Relaxed structures: AlBN2

In AlBN2, every N atom was replaced by P or As. Each began in the structure of AlBN2, and the atoms and the lattice relaxed within its symmetry.

AlBP2 (P3m1), unstable to distortion according to a learned potential, relaxed in rev-vdW-DF2 (VASP):
{"group": "P3m1", "cell": {"a": 3.378, "c": 12.263}, "sites": [["Al", "1a", 0, 0, 0.9282], ["Al", "1b", "1/3", "2/3", 0.2183], ["B", "1a", 0, 0, 0.5033], ["B", "1b", "1/3", "2/3", 0.703], ["P", "1b", "1/3", "2/3", 0.0272], ["P", "1b", "1/3", "2/3", 0.5414], ["P", "1c", "2/3", "1/3", 0.3194], ["P", "1c", "2/3", "1/3", 0.7593]]}

AlBAs2 (P3m1), unstable to distortion according to a learned potential, relaxed in rev-vdW-DF2 (VASP):
{"group": "P3m1", "cell": {"a": 3.54, "c": 12.909}, "sites": [["Al", "1a", 0, 0, 0.9278], ["Al", "1b", "1/3", "2/3", 0.2171], ["As", "1b", "1/3", "2/3", 0.0276], ["As", "1b", "1/3", "2/3", 0.5415], ["As", "1c", "2/3", "1/3", 0.3194], ["As", "1c", "2/3", "1/3", 0.7621], ["B", "1a", 0, 0, 0.5004], ["B", "1b", "1/3", "2/3", 0.7042]]}
